Relaxed structures: Sc5InAlN7

In Sc5InAlN7, every Al atom was replaced by Ga or Y. Each began in the structure of Sc5InAlN7, and the atoms and the lattice relaxed within its symmetry.

Sc5InAlN7 (R3m), relaxed in PBEsol:
{"group": "R3m", "cell": {"a": 3.149, "c": 53.529}, "sites": [["Al", "3a", 0, 0, 0.7141], ["In", "3a", 0, 0, 0.8567], ["N", "3a", 0, 0, 0.0684], ["N", "3a", 0, 0, 0.2159], ["N", "3a", 0, 0, 0.3598], ["N", "3a", 0, 0, 0.4975], ["N", "3a", 0, 0, 0.645], ["N", "3a", 0, 0, 0.7833], ["N", "3a", 0, 0, 0.9301], ["Sc", "3a", 0, 0, 0.0025], ["Sc", "3a", 0, 0, 0.1409], ["Sc", "3a", 0, 0, 0.2875], ["Sc", "3a", 0, 0, 0.4258], ["Sc", "3a", 0, 0, 0.5725]]}

Sc5InGaN7 (R3m), relaxed in PBEsol:
{"group": "R3m", "cell": {"a": 3.17, "c": 53.539}, "sites": [["Ga", "3a", 0, 0, 0.7141], ["In", "3a", 0, 0, 0.8568], ["N", "3a", 0, 0, 0.0694], ["N", "3a", 0, 0, 0.2159], ["N", "3a", 0, 0, 0.3589], ["N", "3a", 0, 0, 0.4976], ["N", "3a", 0, 0, 0.6447], ["N", "3a", 0, 0, 0.7836], ["N", "3a", 0, 0, 0.9299], ["Sc", "3a", 0, 0, 0.0021], ["Sc", "3a", 0, 0, 0.1411], ["Sc", "3a", 0, 0, 0.2873], ["Sc", "3a", 0, 0, 0.4261], ["Sc", "3a", 0, 0, 0.5724]]}

Sc5InYN7 (R3m), relaxed in PBEsol:
{"group": "R3m", "cell": {"a": 3.225, "c": 54.958}, "sites": [["In", "3a", 0, 0, 0.1424], ["N", "3a", 0, 0, 0.0718], ["N", "3a", 0, 0, 0.213], ["N", "3a", 0, 0, 0.3587], ["N", "3a", 0, 0, 0.5006], ["N", "3a", 0, 0, 0.6455], ["N", "3a", 0, 0, 0.7842], ["N", "3a", 0, 0, 0.9262], ["Sc", "3a", 0, 0, 0.0021], ["Sc", "3a", 0, 0, 0.4285], ["Sc", "3a", 0, 0, 0.5696], ["Sc", "3a", 0, 0, 0.7152], ["Sc", "3a", 0, 0, 0.8563], ["Y", "3a", 0, 0, 0.2858]]}
